Trigonal ScAlWO6 from first principles

ScAlWO6 was built from LaAlWO6 (P312) by replacing La by Sc.

Structure relaxed by r2SCAN in our DFT code. Also run on that structure: the hybrid HSE06 (our DFT code). Relaxed separately: PBEsol (our DFT code).

Computing times, on virtual CPUs of a shared AMD EPYC server
Method | k-points | One run
r2SCAN (our DFT code) | 6×6×5 | 25 s on 1 CPU
PBEsol (our DFT code) | 6×6×5 | 22 s on 1 CPU
LAK (VASP) | 6×6×5 | not given
HISS (our DFT code) | 3×3×3 | 34 s on 1 CPU
HSE06 (our DFT code) | 3×3×3 | 28 s on 1 CPU
HSE06+BSE (VASP) | 6×6×5 | not given
One run is the wall time to compute the 9-atom cell from scratch, at fixed geometry with those k-points, plus any analysis of its bands, orbitals and charges, which differs between methods. The time of a method with +BSE in its name includes its semilocal bands and screening, but not the run whose gap it borrows.

Spin-orbit coupling is left out of the properties listed below, though the crystal holds W. For the thermal conductivity, force constants were fitted to randomly displaced supercells, with k-meshes of their own, for the phonons' Boltzmann equation with three-phonon, four-phonon and isotope scattering. The crystal is perfect, ordered and at its 0 K volume, and conduction and scattering by electrons are left out. With r2SCAN or PBEsol, half of about 90 measured crystals came within a fifth and nine in ten within a factor of 2, not counting the softest and most anharmonic, for which no value is given. Heat that tunnels between modes is added, by Wigner's formula. A random alloy can conduct several times less than an ordered one, and tens of times less if its masses differ widely. A learned potential lacks long-range dipole forces, and is typically 10 to 25% from DFT.

Trigonal, P312 (No. 149), with a = 4.943 Å, c = 4.568 Å
O 6l (0.0021, 0.6482, 0.273)
Al 1d (1/3, 2/3, 1/2)
Sc 1a (0, 0, 0)
W 1f (2/3, 1/3, 1/2)

At 0 K, r2SCAN finds no imaginary vibration at the zone centre.

Method | Band gap (eV) | Formation energy (eV/atom) | Volume per atom (Å³) | Mean lattice thermal conductivity at 300 K (W/(m K))
r2SCAN | 3.24 | −3.001 | 10.74 | 6.95
HSE06 | 4.30 | n/a | n/a | n/a
PBEsol | 2.82 | −2.819 | 10.69 | 6.32

In r2SCAN the gap is nearly direct; the valence edge is mainly O p; the conduction edge is mainly W d. In VASP, PBEsol gives a mean lattice thermal conductivity at 300 K of 6.88 W/(m K) (while in our DFT code it gives 6.32 W/(m K)). Excitons were added by the Bethe-Salpeter equation (HSE06+BSE, in VASP), on PBEsol bands moved rigidly to the gap of HSE06. In tests, such excitons' binding energies lay up to 35% above those of published calculations. The ions are held still. In a polar crystal their screening weakens the real binding, at times severalfold if it is well under 1 eV. The equation's k-mesh and limited bands can put its refractive index 5% off, or 10% near the absorption edge. HSE06's gap is often 1 to 3 eV too narrow in a wide-gap crystal, and about 1 eV in a thin film, which puts the excitons too low by as much, and an index up to 15% too high. In HSE06+BSE, the lowest direct exciton's binding energy is 0.58 eV, the lowest bright exciton's energy is 3.74 eV and the mean refractive index at 589 nm is 2.36. The binding energy counts from the smallest direct gap, and that exciton is bright.